Relaxed structures: ZnSiPAs

Films of ZnSiPAs with (11-20) faces were cut to different thicknesses. Each has the bulk's composition, and bare surfaces. Indices refer to the conventional cell of the ordered crystal (R3m). The in-plane lattice was held at the bulk's, and all atoms relaxed.

The (11-20) surface of ZnSiPAs (R3m), 3.8 Å film, relaxed in LDA (Quantum ESPRESSO):
8
Lattice="6.5961 0.001 0 -2.2229 6.2472 0 0 0 14.913" pbc="T T F"
P 3.474 2.207 6.154
As -0.976 5.351 6.462
Si 5.164 3.148 7.091
Zn 3.29 0.228 7.283
Zn 2.178 3.352 7.63
Si 6.275 0.025 7.822
As 0.135 2.228 8.451
P 2.363 5.331 8.759

The (11-20) surface of ZnSiPAs (R3m), 5.7 Å film, relaxed in LDA (Quantum ESPRESSO):
12
Lattice="6.5961 0.001 0 -2.2229 6.2472 0 0 0 16.8259" pbc="T T F"
P 3.324 2.35 6.216
As -1.153 5.45 6.375
Zn 3.254 0.184 6.922
Si 5.111 3.236 7.03
As 0.195 2.226 8.413
Zn 2.617 3.018 8.413
P 2.329 5.314 8.413
Si 4.417 6.053 8.413
Si 5.111 3.236 9.796
Zn 3.254 0.184 9.904
As -1.153 5.45 10.451
P 3.324 2.35 10.61

The (11-20) surface of ZnSiPAs (R3m), 7.7 Å film, relaxed in LDA (Quantum ESPRESSO):
16
Lattice="6.5961 0.001 0 -2.2229 6.2472 0 0 0 18.7389" pbc="T T F"
P 3.328 2.333 6.105
As -1.174 5.472 6.428
Si 5.085 3.212 6.922
Zn 3.233 0.224 7.004
Zn 2.511 3.088 8.233
As 0.11 2.297 8.386
Si 4.319 6.129 8.386
P 2.267 5.361 8.514
P 3.379 2.237 10.225
Si 5.431 3.006 10.353
As -1.002 5.421 10.353
Zn 1.4 6.211 10.506
Zn 2.122 3.347 11.735
Si 6.197 0.089 11.817
As -0.063 2.349 12.311
P 2.216 5.457 12.634
